Relaxed structures: WV6N7

One point defect at a time was put into WV6N7: N vacancy (next to 6 V); V vacancy; N interstitial. The perfect cell has 28 atoms. Its lattice was held, and the atoms relaxed.

A neutral N vacancy (next to 6 V) in WV6N7 (R-3), 28-atom cell, relaxed in r2SCAN:
{"group": "R-3", "cell": {"a": 7.757, "c": 14.294}, "sites": [["N", "3a", 0, 0, 0], ["N", "18f", 0.0471, 0.255, 0.1669], ["N", "18f", 0.0477, 0.2365, 0.6679], ["V", "18f", 0.0387, 0.2185, 0.9115], ["V", "18f", 0.0396, 0.2085, 0.4224], ["W", "6c", 0, 0, 0.2365]]}

A neutral N vacancy (next to 6 V) in WV6N7 (R-3), 28-atom cell, relaxed in PBEsol:
{"group": "R-3", "cell": {"a": 7.707, "c": 14.197}, "sites": [["N", "3a", 0, 0, 0], ["N", "18f", 0.0459, 0.2522, 0.1672], ["N", "18f", 0.0462, 0.241, 0.6682], ["V", "18f", 0.037, 0.2196, 0.9132], ["V", "18f", 0.0387, 0.2124, 0.4218], ["W", "6c", 0, 0, 0.2426]]}

A neutral N interstitial in WV6N7 (R-3), 28-atom cell, relaxed in r2SCAN:
29
Lattice="3.8786 2.2393 -4.7647 -3.8786 2.2393 -4.7647 0 4.4786 4.7647" pbc="T T T"
N 0.027 4.385 -5.966
V 0.449 5.955 -4.87
V -1.771 4.181 -4.805
V 1.314 3.272 -4.732
N 1.094 7.689 -3.665
N 2.199 1.838 -3.614
N -0.498 2.844 -3.569
N 1.519 4.751 -3.571
N -1.074 5.684 -3.565
N -2.976 3.572 -3.253
V 2.948 3.637 -2.664
V -2.854 5.44 -2.62
V 1.897 6.374 -2.545
V -0.497 7.454 -2.404
V 0.505 1.657 -2.229
W -0.056 4.324 -2.174
V -1.966 2.559 -2.072
N 1.553 3.308 -1.453
N -1.279 0.902 -1.408
N -2.125 6.953 -1.26
N 3.341 5.113 -1.225
N 0.559 6.051 -1.168
N -1.816 4.33 -1.114
N 0.298 1.945 -0.419
W 0.035 0.063 -0.02
V 1.535 4.607 0.027
V -0.949 5.789 -0.012
V -0.847 3.259 0.174
N -0.03 4.588 1.297

A neutral N interstitial in WV6N7 (R-3), 28-atom cell, relaxed in PBEsol:
29
Lattice="3.8533 2.2247 -4.7323 -3.8533 2.2247 -4.7323 0 4.4494 4.7323" pbc="T T T"
N 0.023 4.359 -5.924
W -3.811 2.272 -4.752
V -1.741 4.153 -4.771
V 0.449 5.929 -4.818
V 1.288 3.225 -4.713
N 2.169 1.835 -3.578
N 1.514 4.698 -3.553
N 1.097 7.633 -3.634
N -0.512 2.832 -3.538
N -1.079 5.659 -3.54
N -2.952 3.545 -3.242
V 2.932 3.602 -2.643
V -2.828 5.394 -2.587
V 1.914 6.314 -2.536
V -0.51 7.406 -2.414
V 0.507 1.652 -2.224
W -0.054 4.321 -2.171
V -1.976 2.533 -2.044
N -1.257 0.901 -1.401
N 1.54 3.284 -1.437
N -2.111 6.902 -1.254
N 3.303 5.079 -1.221
N 0.558 6.033 -1.162
N -1.806 4.303 -1.106
N 0.302 1.934 -0.414
V 1.533 4.604 0.016
V -0.952 5.761 0.01
V -0.846 3.234 0.171
N -0.016 4.552 1.292
